Relaxed structures: PtGe

Biaxial strain was applied to PtGe in the (001) plane. Positive strain is tensile. The atoms and the rest of the lattice relaxed, so that the only stress is the imposed one.

PtGe (Pnma), -0.5% biaxial strain in the (001) plane, relaxed in PBEsol (VASP):
{"group": "Pnma", "cell": {"a": 5.711, "b": 3.683, "c": 6.124}, "sites": [["Ge", "4c", 0.1847, 0.25, 0.4127], ["Pt", "4c", 0.001, 0.25, 0.8089]]}

PtGe (Pnma), +0.5% biaxial strain in the (001) plane, relaxed in PBEsol (VASP):
{"group": "Pnma", "cell": {"a": 5.769, "b": 3.72, "c": 6.056}, "sites": [["Ge", "4c", 0.185, 0.25, 0.4109], ["Pt", "4c", 0.0006, 0.25, 0.8088]]}

PtGe (Pnma), +1% biaxial strain in the (001) plane, relaxed in PBEsol (VASP):
{"group": "Pnma", "cell": {"a": 5.797, "b": 3.739, "c": 6.022}, "sites": [["Ge", "4c", 0.1851, 0.25, 0.4099], ["Pt", "4c", 0.0003, 0.25, 0.8087]]}

PtGe (Pnma), +1% biaxial strain in the (001) plane, other dimensions held, relaxed in PBEsol (VASP):
{"group": "Pnma", "cell": {"a": 5.797, "b": 3.739, "c": 6.089}, "sites": [["Ge", "4c", 0.186, 0.25, 0.4108], ["Pt", "4c", 0.0011, 0.75, 0.192]]}
